Relaxed structures: Li2CeAs2

In Li2CeAs2, every Li atom was replaced by Ag or In. Each began in the structure of Li2CeAs2, and the atoms and the lattice relaxed within its symmetry.

Li2CeAs2 (P-3m1), relaxed in PBE (VASP):
{"group": "P-3m1", "cell": {"a": 4.276, "c": 6.844}, "sites": [["As", "2d", "1/3", "2/3", 0.2321], ["Ce", "1a", 0, 0, 0], ["Li", "2d", "1/3", "2/3", 0.6243]]}

In2CeAs2 (P-3m1), held on the lattice of Li2CeAs2, relaxed in PBE (VASP):
{"group": "P-3m1", "cell": {"a": 4.276, "c": 6.846}, "sites": [["As", "2d", "1/3", "2/3", 0.1836], ["Ce", "1a", 0, 0, 0], ["In", "2d", "1/3", "2/3", 0.6295]]}
